Relaxed structures: ZrWS2Te2

Hydrostatic pressure was applied to ZrWS2Te2. The atoms and the lattice relaxed at each pressure.

ZrWS2Te2 (P3m1), relaxed in LDA (VASP):
{"group": "P3m1", "cell": {"a": 3.443, "c": 13.052}, "sites": [["S", "1a", 0, 0, 0.1144], ["S", "1b", "1/3", "2/3", 0.8956], ["Te", "1a", 0, 0, 0.365], ["Te", "1b", "1/3", "2/3", 0.6205], ["W", "1b", "1/3", "2/3", 0.2227], ["Zr", "1a", 0, 0, 0.7818]]}

ZrWS2Te2 (P3m1), relaxed in rev-vdW-DF2 (CP2K):
{"group": "P3m1", "cell": {"a": 3.527, "c": 13.319}, "sites": [["S", "1a", 0, 0, 0.114], ["S", "1b", "1/3", "2/3", 0.8947], ["Te", "1a", 0, 0, 0.3613], ["Te", "1b", "1/3", "2/3", 0.6259], ["W", "1b", "1/3", "2/3", 0.2199], ["Zr", "1a", 0, 0, 0.7841]]}

ZrWS2Te2 (P3m1), at 2 GPa, relaxed in r2SCAN+rVV10 (our DFT code):
{"group": "P3m1", "cell": {"a": 3.502, "c": 12.891}, "sites": [["S", "1a", 0, 0, 0.1137], ["S", "1b", "1/3", "2/3", 0.8953], ["Te", "1a", 0, 0, 0.3653], ["Te", "1b", "1/3", "2/3", 0.6216], ["W", "1b", "1/3", "2/3", 0.2227], ["Zr", "1a", 0, 0, 0.7814]]}

ZrWS2Te2 (P3m1), at 2 GPa, relaxed in rVV10 (our DFT code):
{"group": "P3m1", "cell": {"a": 3.536, "c": 12.987}, "sites": [["S", "1a", 0, 0, 0.1118], ["S", "1b", "1/3", "2/3", 0.8971], ["Te", "1a", 0, 0, 0.3663], ["Te", "1b", "1/3", "2/3", 0.6205], ["W", "1b", "1/3", "2/3", 0.2215], ["Zr", "1a", 0, 0, 0.7829]]}

ZrWS2Te2 (P3m1), at 2 GPa, relaxed in LDA (VASP):
{"group": "P3m1", "cell": {"a": 3.41, "c": 12.753}, "sites": [["S", "1a", 0, 0, 0.1109], ["S", "1b", "1/3", "2/3", 0.8996], ["Te", "1a", 0, 0, 0.3685], ["Te", "1b", "1/3", "2/3", 0.6164], ["W", "1b", "1/3", "2/3", 0.2223], ["Zr", "1a", 0, 0, 0.7822]]}

ZrWS2Te2 (P3m1), at 4 GPa, relaxed in r2SCAN+rVV10 (our DFT code):
{"group": "P3m1", "cell": {"a": 3.472, "c": 12.673}, "sites": [["S", "1a", 0, 0, 0.1113], ["S", "1b", "1/3", "2/3", 0.898], ["Te", "1a", 0, 0, 0.3679], ["Te", "1b", "1/3", "2/3", 0.6187], ["W", "1b", "1/3", "2/3", 0.2224], ["Zr", "1a", 0, 0, 0.7817]]}

ZrWS2Te2 (P3m1), at 4 GPa, relaxed in rVV10 (our DFT code):
{"group": "P3m1", "cell": {"a": 3.504, "c": 12.788}, "sites": [["S", "1a", 0, 0, 0.1095], ["S", "1b", "1/3", "2/3", 0.8997], ["Te", "1a", 0, 0, 0.3687], ["Te", "1b", "1/3", "2/3", 0.6177], ["W", "1b", "1/3", "2/3", 0.2213], ["Zr", "1a", 0, 0, 0.7831]]}

ZrWS2Te2 (P3m1), at 4 GPa, relaxed in LDA (VASP):
{"group": "P3m1", "cell": {"a": 3.377, "c": 12.599}, "sites": [["S", "1a", 0, 0, 0.1087], ["S", "1b", "1/3", "2/3", 0.9024], ["Te", "1a", 0, 0, 0.3707], ["Te", "1b", "1/3", "2/3", 0.6135], ["W", "1b", "1/3", "2/3", 0.2221], ["Zr", "1a", 0, 0, 0.7826]]}

ZrWS2Te2 (P3m1), at 6 GPa, relaxed in r2SCAN+rVV10 (our DFT code):
{"group": "P3m1", "cell": {"a": 3.444, "c": 12.521}, "sites": [["S", "1a", 0, 0, 0.1095], ["S", "1b", "1/3", "2/3", 0.9001], ["Te", "1a", 0, 0, 0.3699], ["Te", "1b", "1/3", "2/3", 0.6164], ["W", "1b", "1/3", "2/3", 0.2223], ["Zr", "1a", 0, 0, 0.7818]]}

ZrWS2Te2 (P3m1), at 6 GPa, relaxed in rVV10 (our DFT code):
{"group": "P3m1", "cell": {"a": 3.473, "c": 12.653}, "sites": [["S", "1a", 0, 0, 0.1078], ["S", "1b", "1/3", "2/3", 0.9017], ["Te", "1a", 0, 0, 0.3705], ["Te", "1b", "1/3", "2/3", 0.6156], ["W", "1b", "1/3", "2/3", 0.2212], ["Zr", "1a", 0, 0, 0.7832]]}

ZrWS2Te2 (P3m1), at 6 GPa, relaxed in LDA (VASP):
{"group": "P3m1", "cell": {"a": 3.345, "c": 12.507}, "sites": [["S", "1a", 0, 0, 0.1071], ["S", "1b", "1/3", "2/3", 0.9046], ["Te", "1a", 0, 0, 0.3723], ["Te", "1b", "1/3", "2/3", 0.6111], ["W", "1b", "1/3", "2/3", 0.2219], ["Zr", "1a", 0, 0, 0.7829]]}

ZrWS2Te2 (P3m1), at 6 GPa, relaxed in rev-vdW-DF2 (CP2K):
{"group": "P3m1", "cell": {"a": 3.438, "c": 12.633}, "sites": [["S", "1a", 0, 0, 0.1071], ["S", "1b", "1/3", "2/3", 0.9025], ["Te", "1a", 0, 0, 0.3697], ["Te", "1b", "1/3", "2/3", 0.6166], ["W", "1b", "1/3", "2/3", 0.2196], ["Zr", "1a", 0, 0, 0.7845]]}
